Relaxed structures: Ga7Te10

In Ga7Te10, one Te atom in 20 (site 5 of 5) was replaced by Si, Cr or Pd. All runs used one cell of 34 atoms, in which the atoms and the lattice relaxed.

Si substituting for Te (site 5 of 5) in Ga7Te10 (R32), 1 in 20, relaxed in HSE06:
34
Lattice="7.4049 4.371 6.0688 -7.1855 4.0655 6.014 -0.1526 -8.4432 6.0466" pbc="T T T"
Ga -0.179 -0.384 1.149
Te -0.699 -3.953 4.95
Ga 2.186 -0.776 4.881
Ga -1.897 -1.565 5.026
Ga -0.265 2.32 5.029
Te -2.912 2.496 5.043
Te 3.666 1.478 5.087
Te 1.315 4.132 6.011
Te -4.196 -1.207 6.174
Te -0.024 -0.051 6.207
Ga -1.287 -4.549 7.47
Ga 4.392 1.143 7.608
Ga -3.174 3.5 7.561
Te 0.581 -6.405 8.53
Si -5.419 3.501 8.498
Te 4.981 3.551 8.551
Te -1.187 -2.558 9.04
Te -1.343 2.339 8.962
Te 2.623 0.11 9.135
Te 4.913 -3.374 9.624
Te -5.565 -2.768 9.723
Te 0.688 5.959 9.663
Ga -3.111 -3.363 10.545
Ga 4.438 -0.961 10.577
Ga -1.214 4.325 10.555
Te -4.118 1.081 11.933
Te 0.154 -0.022 12.07
Te -2.88 -2.356 13.001
Ga -1.833 1.464 13.101
Te -0.571 3.808 13.114
Ga -0.264 -2.454 13.151
Te 3.769 -1.331 13.15
Ga 2.355 0.937 13.245
Ga -0.005 -0.111 16.786

Si substituting for Te (site 5 of 5) in Ga7Te10 (R32), 1 in 20, relaxed in PBEsol:
34
Lattice="7.2155 4.1982 5.9553 -7.0556 3.9805 5.9127 -0.1078 -8.2265 5.9679" pbc="T T T"
Ga -0.252 -0.372 1.117
Te -0.663 -3.821 4.827
Ga 2.12 -0.851 4.778
Ga -1.89 -1.464 4.948
Te 3.592 1.407 4.927
Ga -0.21 2.26 4.877
Te -2.857 2.385 4.87
Te 1.401 4.034 5.857
Te -4.154 -1.014 6.12
Te 0.002 -0.039 6.165
Ga -1.202 -4.389 7.37
Ga -3.112 3.252 7.427
Ga 4.227 1.089 7.474
Te 0.676 -6.258 8.322
Si -5.36 3.268 8.323
Te 4.717 3.518 8.409
Te -1.23 2.136 8.805
Te -1.102 -2.374 8.926
Te 2.432 0.056 8.982
Te 4.718 -3.424 9.477
Te 0.78 5.756 9.515
Te -5.469 -2.559 9.635
Ga -3.024 -3.228 10.418
Ga 4.271 -0.998 10.418
Ga -1.149 4.147 10.382
Te -4.074 0.907 11.691
Te 0.137 -0.031 11.809
Te -2.809 -2.343 12.917
Ga -1.838 1.386 12.906
Ga -0.193 -2.42 12.965
Te 3.647 -1.341 13.002
Te -0.556 3.718 12.969
Ga 2.266 0.94 13.066
Ga -0.04 -0.139 16.516

Si substituting for Te (site 5 of 5) in Ga7Te10 (R32), 1 in 20, relaxed in r2SCAN:
34
Lattice="7.3735 4.327 6.054 -7.1869 4.0692 6.0061 -0.1282 -8.4143 6.0432" pbc="T T T"
Ga -0.18 -0.374 1.149
Ga 2.179 -0.81 4.845
Te -0.699 -3.91 4.936
Ga -1.91 -1.531 5.003
Ga -0.257 2.316 4.982
Te -2.907 2.481 5.009
Te 3.667 1.44 5.054
Te 1.318 4.123 5.987
Te -4.197 -1.156 6.175
Te -0.015 -0.043 6.175
Ga -1.271 -4.494 7.465
Ga -3.17 3.425 7.545
Ga 4.364 1.115 7.585
Te 0.587 -6.375 8.466
Si -5.414 3.439 8.464
Te 4.931 3.533 8.513
Te -1.183 -2.5 9.036
Te -1.329 2.287 8.955
Te 2.592 0.084 9.113
Te 4.892 -3.398 9.633
Te -5.546 -2.718 9.746
Te 0.694 5.923 9.66
Ga -1.209 4.282 10.541
Ga -3.091 -3.337 10.552
Ga 4.407 -0.975 10.568
Te -4.136 1.06 11.926
Te 0.139 -0.021 12.062
Te -2.861 -2.385 13.027
Ga -0.242 -2.453 13.149
Te 3.746 -1.321 13.145
Ga -1.852 1.449 13.104
Te -0.585 3.794 13.111
Ga 2.33 0.946 13.248
Ga -0.015 -0.122 16.781

Cr substituting for Te (site 5 of 5) in Ga7Te10 (R32), 1 in 20, spin-polarized, relaxed in HSE06:
34
Lattice="7.3224 4.0987 5.9719 -7.1348 4.0218 5.7965 0.0291 -8.3447 6.0396" pbc="T T T"
Ga 0.085 -0.447 1.384
Ga 2.468 -1.066 4.225
Ga -0.203 2.323 4.742
Te 3.749 1.249 4.844
Te -0.745 -3.725 4.891
Ga -1.916 -1.34 4.857
Te -2.875 2.39 4.951
Te 0.279 -0.11 5.683
Te -4.222 -0.931 6.118
Ga -1.175 -4.354 7.466
Ga 4.281 1.035 7.458
Ga -3.044 3.056 7.616
Cr -5.36 1.474 7.663
Te 0.571 -6.179 8.228
Te 4.879 3.448 8.31
Te -1.006 2.059 8.839
Te -1.218 -2.302 8.995
Te 2.553 -0.063 8.981
Te 0.809 5.837 9.432
Te 4.953 -3.483 9.62
Te -5.415 -2.58 9.764
Ga -0.985 4.151 10.313
Ga -2.993 -3.331 10.535
Ga 4.368 -1.065 10.478
Te -3.972 0.99 11.646
Te 1.365 -4.243 11.825
Te 0.231 -0.103 11.906
Ga -1.728 1.337 12.915
Te -0.494 3.798 12.926
Ga -0.145 -2.536 13.012
Te -2.793 -2.638 13.096
Te 3.741 -1.333 13.053
Ga 2.338 0.904 13.198
Ga 0.09 -0.244 16.698

Cr substituting for Te (site 5 of 5) in Ga7Te10 (R32), 1 in 20, spin-polarized, relaxed in PBEsol:
34
Lattice="7.081 3.9704 5.7981 -7.064 3.958 5.787 -0.0028 -8.1067 5.9177" pbc="T T T"
Ga 0.135 -0.508 1.496
Ga 2.112 -1.079 4.027
Te 3.557 1.179 4.625
Ga -0.194 2.322 4.639
Te -2.834 2.361 4.697
Te -0.736 -3.575 4.774
Ga -1.963 -1.215 4.832
Te 0.21 -0.045 5.737
Te -4.279 -0.755 6.065
Ga -1.135 -4.189 7.348
Ga 4.04 1.036 7.25
Ga -3.193 2.825 7.403
Cr -5.356 1.377 7.651
Te 0.669 -5.984 8.055
Te 4.636 3.453 8.104
Te -1.089 1.907 8.657
Te -1.183 -2.087 8.826
Te 2.295 -0.068 8.77
Te 0.773 5.659 9.335
Te 4.709 -3.493 9.438
Te -5.442 -2.356 9.694
Ga -1.104 4.011 10.136
Ga -2.991 -3.114 10.343
Ga 4.132 -1.057 10.259
Te -4.058 0.939 11.42
Te 0.072 -0.06 11.634
Te 1.372 -4.085 11.663
Ga -0.23 -2.44 12.819
Te 3.531 -1.29 12.843
Ga -1.863 1.321 12.758
Te -0.626 3.788 12.779
Te -2.854 -2.565 12.923
Ga 2.108 0.937 12.989
Ga -0.054 -0.242 16.512

Cr substituting for Te (site 5 of 5) in Ga7Te10 (R32), 1 in 20, spin-polarized, relaxed in r2SCAN:
34
Lattice="7.2933 4.0744 5.9536 -7.1595 4.0261 5.8245 0.026 -8.3235 6.0441" pbc="T T T"
Ga 0.106 -0.44 1.389
Ga 2.373 -1.095 4.222
Ga -0.206 2.327 4.723
Te 3.709 1.205 4.826
Te -0.754 -3.7 4.899
Ga -1.943 -1.321 4.866
Te -2.87 2.398 4.892
Te 0.239 -0.091 5.72
Te -4.241 -0.895 6.149
Ga 4.253 1.015 7.44
Ga -1.178 -4.325 7.473
Ga -3.094 3.012 7.572
Cr -5.37 1.525 7.718
Te 0.591 -6.143 8.219
Te 4.856 3.433 8.284
Te -1.062 2.034 8.837
Te -1.22 -2.268 9
Te 2.521 -0.066 8.977
Te 0.762 5.803 9.462
Te 4.922 -3.496 9.631
Te -5.436 -2.553 9.796
Ga -1.047 4.12 10.329
Ga -3 -3.298 10.539
Ga 4.331 -1.072 10.478
Te -4.011 0.977 11.672
Te 1.348 -4.239 11.861
Te 0.184 -0.103 11.926
Te -0.54 3.789 12.947
Ga -0.173 -2.533 13.038
Ga -1.773 1.33 12.954
Te -2.819 -2.641 13.105
Te 3.705 -1.327 13.055
Ga 2.291 0.908 13.21
Ga 0.049 -0.249 16.728

Pd substituting for Te (site 5 of 5) in Ga7Te10 (R32), 1 in 20, relaxed in HSE06:
34
Lattice="7.1758 4.2276 5.9241 -7.2336 4.2293 5.9933 -0.0279 -8.3946 5.9158" pbc="T T T"
Ga 0.303 -0.145 1.369
Ga 2.163 -0.84 4.591
Ga -1.953 -1.441 4.842
Te 3.595 1.383 4.811
Te -0.685 -3.774 4.862
Ga -0.382 2.446 4.913
Te -3.035 2.556 4.954
Te 0.001 0.012 5.923
Te 1.145 4.2 6.038
Ga -1.249 -4.322 7.418
Ga 4.281 1.085 7.38
Ga -3.41 3.344 7.544
Te 4.993 3.495 8.205
Te 0.542 -6.045 8.311
Pd -5.491 2.373 8.389
Te -1.249 -2.257 8.929
Te 2.496 0.049 8.886
Te -1.474 2.306 8.902
Te 4.873 -3.449 9.55
Te -5.484 -2.484 9.562
Te 0.538 6.058 9.591
Ga -3.101 -3.219 10.413
Ga 4.285 -1.007 10.373
Ga -1.312 4.366 10.409
Te -4.283 1.205 11.792
Te -0.082 0.024 11.856
Te 2.924 3.202 11.876
Te 3.565 -1.257 12.932
Te -3.051 -2.432 12.961
Ga -0.398 -2.386 13.004
Ga 2.152 0.984 12.968
Ga -1.977 1.527 12.981
Te -0.722 3.895 12.972
Ga 0.006 0.031 16.661

Pd substituting for Te (site 5 of 5) in Ga7Te10 (R32), 1 in 20, relaxed in PBEsol:
34
Lattice="7.0141 3.98 5.7828 -7.0404 3.9487 5.8366 -0.04 -8.0916 5.9246" pbc="T T T"
Ga 0.219 -0.39 1.398
Ga 2.039 -1.15 4.132
Te 3.483 1.133 4.619
Ga -0.205 2.307 4.681
Te -2.847 2.367 4.678
Te -0.754 -3.589 4.797
Ga -2.027 -1.249 4.862
Te 0.151 -0.069 5.76
Te -4.271 -0.675 6.145
Ga 4.02 1.011 7.238
Ga -3.225 2.863 7.318
Ga -1.171 -4.18 7.357
Pd -5.323 1.672 7.785
Te 0.671 -5.922 8.114
Te 4.695 3.425 8.076
Te -1.272 1.862 8.704
Te 2.246 0.02 8.809
Te -1.165 -2.096 8.854
Te 0.727 5.594 9.356
Te 4.629 -3.501 9.46
Te -5.459 -2.337 9.685
Ga -1.159 3.959 10.191
Ga -3.013 -3.083 10.34
Ga 4.048 -1.057 10.274
Te -4.168 0.856 11.556
Te 1.335 -4.099 11.715
Te -0.019 -0.06 11.665
Ga -0.283 -2.449 12.839
Ga -1.939 1.337 12.814
Te -0.64 3.745 12.823
Te -2.919 -2.538 12.927
Te 3.431 -1.272 12.853
Ga 2.044 0.988 12.951
Ga -0.056 -0.251 16.461

Pd substituting for Te (site 5 of 5) in Ga7Te10 (R32), 1 in 20, relaxed in r2SCAN:
34
Lattice="7.1695 4.1949 5.928 -7.2313 4.2129 5.9905 -0.0157 -8.3691 5.9329" pbc="T T T"
Ga 0.278 -0.158 1.358
Ga 2.152 -0.887 4.567
Ga -1.961 -1.417 4.842
Te 3.59 1.34 4.813
Te -0.69 -3.75 4.861
Ga -0.357 2.433 4.882
Te -3.011 2.535 4.927
Te 0.012 0.008 5.915
Te -4.249 -0.994 5.985
Te 1.164 4.179 6.031
Ga -1.238 -4.294 7.422
Ga 4.262 1.066 7.386
Ga -3.389 3.284 7.525
Te 4.955 3.485 8.206
Te 0.566 -6.021 8.293
Pd -5.489 2.365 8.348
Te -1.235 -2.235 8.943
Te 2.48 0.036 8.905
Te -1.456 2.255 8.903
Te 4.86 -3.463 9.581
Te -5.474 -2.463 9.608
Te 0.546 6.006 9.603
Ga -3.08 -3.207 10.434
Ga 4.269 -1.016 10.395
Ga -1.308 4.315 10.42
Te -4.271 1.171 11.817
Te -0.07 0.016 11.886
Te -3.024 -2.453 12.989
Ga -0.372 -2.396 13.032
Te 3.565 -1.261 12.958
Ga 2.151 0.982 13.012
Ga -1.97 1.507 13.014
Te -0.717 3.882 12.993
Ga 0.003 0.002 16.686
